Relaxed structures: Hf4Se7Te

In Hf4Se7Te, one Se atom in 14 (site 4 of 7) was replaced by P, S or Br. All runs used one cell of 24 atoms, in which the atoms and the lattice relaxed.

Hf4Se7Te (Pm), relaxed in PBE+D3(BJ) (VASP):
{"group": "Pm", "cell": {"a": 6.471, "b": 3.727, "c": 12.375, "beta": 90.03}, "sites": [["Hf", "1a", 0.0002, 0, 0.4957], ["Hf", "1a", 0.9954, 0, 0.0077], ["Hf", "1b", 0.5006, 0.5, 0.4974], ["Hf", "1b", 0.5045, 0.5, 0.0092], ["Se", "1a", 0.3341, 0, 0.3697], ["Se", "1a", 0.6648, 0, 0.1352], ["Se", "1a", 0.6686, 0, 0.6248], ["Se", "1b", 0.1652, 0.5, 0.6235], ["Se", "1b", 0.1688, 0.5, 0.133], ["Se", "1b", 0.8321, 0.5, 0.3686], ["Se", "1b", 0.834, 0.5, 0.8792], ["Te", "1a", 0.3315, 0, 0.8561]]}

P substituting for Se (site 4 of 7) in Hf4Se7Te (Pm), 1 in 14, relaxed in PBE+D3(BJ) (VASP):
24
Lattice="-6.4469 -3.7154 0.0441 6.4469 -3.7154 -0.0441 -0.0832 -3.7154 12.2435" pbc="T T T"
Se -1.042 -5.567 1.535
Se -1.042 -1.864 1.535
Te -4.245 -3.715 1.846
Te 2.171 -3.715 1.775
Se -2.197 -7.431 4.572
Se -5.457 -5.563 4.597
Se 0.99 -5.583 4.552
P -2.226 -3.715 4.678
Hf 3.189 -5.617 6.084
Hf -3.258 -5.529 6.128
Hf -0.122 -3.715 6.105
Hf -0.058 -7.431 6.157
Se 2.083 -7.431 7.723
Se -1.122 -5.584 7.745
Se 5.325 -5.562 7.701
Se 2.09 -3.715 7.672
Se 1.01 -9.295 10.608
Se -2.233 -7.431 10.593
Se 4.227 -7.431 10.562
Se 1.01 -5.566 10.608
Hf 3.185 -5.571 12.121
Hf -0.094 -7.431 12.159
Hf -3.261 -5.575 12.165
Hf -0.089 -3.715 12.187

S substituting for Se (site 4 of 7) in Hf4Se7Te (Pm), 1 in 14, relaxed in PBE+D3(BJ) (VASP):
24
Lattice="-6.4564 -3.7179 0.0183 6.4564 -3.7179 -0.0183 -0.0347 -3.7179 12.363" pbc="T T T"
Se -1.052 -5.571 1.503
Se -1.052 -1.865 1.503
Te -4.287 -3.718 1.803
Te 2.162 -3.718 1.772
Se -2.18 -7.436 4.626
Se -5.425 -5.578 4.647
Se 1.031 -5.576 4.629
S -2.184 -3.718 4.817
Hf -0.026 -7.436 6.223
Hf -3.248 -5.565 6.205
Hf 3.208 -5.589 6.187
Hf -0.055 -3.718 6.206
Se 2.121 -7.436 7.785
Se -1.107 -5.581 7.804
Se 5.349 -5.573 7.786
Se 2.125 -3.718 7.765
Se 1.065 -9.3 10.712
Se -2.187 -7.436 10.687
Se 4.272 -7.436 10.676
Se 1.065 -5.571 10.712
Hf 3.236 -5.579 12.238
Hf -0.055 -7.436 12.263
Hf -3.22 -5.574 12.256
Hf -0.043 -3.718 12.278

Br substituting for Se (site 4 of 7) in Hf4Se7Te (Pm), 1 in 14, relaxed in PBE+D3(BJ) (VASP):
24
Lattice="-6.4531 -3.7136 -0.0149 6.4531 -3.7136 0.0149 0.0284 -3.7136 12.4623" pbc="T T T"
Se -1.084 -5.572 1.482
Se -1.084 -1.856 1.482
Te -4.338 -3.714 1.756
Te 2.129 -3.714 1.779
Br -2.104 -3.714 4.625
Se -2.128 -7.427 4.68
Se -5.349 -5.583 4.688
Se 1.104 -5.557 4.703
Hf 0.025 -7.427 6.29
Hf -3.234 -5.628 6.305
Hf 3.219 -5.513 6.319
Hf 0.094 -3.714 6.337
Se 2.193 -7.427 7.855
Se -1.069 -5.556 7.858
Se 5.385 -5.585 7.872
Se 2.179 -3.714 7.937
Se 1.107 -9.283 10.802
Se -2.135 -7.427 10.76
Se 4.311 -7.427 10.77
Se 1.107 -5.572 10.802
Hf -3.179 -5.566 12.326
Hf 3.274 -5.574 12.341
Hf -0.012 -3.714 12.348
Hf -0.014 -7.427 12.356
